Ga7N3As4 (R3)

The starting structure is that of GaAs (F-43m), with 3/7 of the As replaced by N in one ordered arrangement.

Structure relaxed by HSE06 in the program VASP. Also run on that structure: rMS-RPBEl (VASP). Relaxed separately: r2SCAN (VASP) and the machine-learned potential PET-OMAD-S.

Computing times, on virtual CPUs of a shared Intel Xeon server
Method | k-points | One run
HSE06 (VASP) | 2×2×2 | 4.9 min on 12 CPUs
r2SCAN (VASP) | 6×6×6 | 3.7 min on 6 CPUs
rMS-RPBEl (VASP) | 6×6×6 | 5.2 min on 4 CPUs
PET-OMAD-S | n/a | under 1 s on 1 CPU
One run is the wall time to compute the 14-atom cell from scratch, at fixed geometry with those k-points, plus any analysis of its bands, orbitals and charges, which differs between methods. Semilocal runs correct the energies, forces and stresses of HSE06 (VASP) for a coarse k-mesh, and a single run's time leaves them out.

rMS-RPBEl is a regularised meta-GGA “made simple”, meant for molecules on metals. rMS-RPBEl typically makes a semiconductor's gap 0.8 eV too narrow. The HSE06 k-mesh is coarse, which can put its gap about 0.1 eV off.

Property | Method and value
Band gap (eV) | HSE06 gives 1.33, r2SCAN gives 0.80, rMS-RPBEl gives 0.54
Formation energy (eV/atom) | HSE06 gives −0.309, r2SCAN gives −0.341, PET-OMAD-S gives −0.255
Volume per atom (Å³) | HSE06 gives 17.00, r2SCAN gives 17.05, PET-OMAD-S gives 16.90
Bulk modulus (GPa) | PET-OMAD-S gives 98
Harmonic-mean electron mass (m_e) | r2SCAN gives 0.066

In HSE06 the gap is nearly direct; the conduction edge is mainly Ga s and N s.

At 0 K, PET-OMAD-S finds no imaginary vibration at the zone centre.

The crystal is trigonal, R3 (No. 146, hexagonal axes), with a = 9.605 Å, c = 8.937 Å. Its sites are N 9b (0.1418, 0.4400, 0.248); Ga 3a (0, 0, 0.017), 9b (0.1735, 0.2074, 0.638), 9b (0.0977, 0.4175, 0.024); As 3a (0, 0, 0.283), 9b (0.4196, 0.2787, 0.240).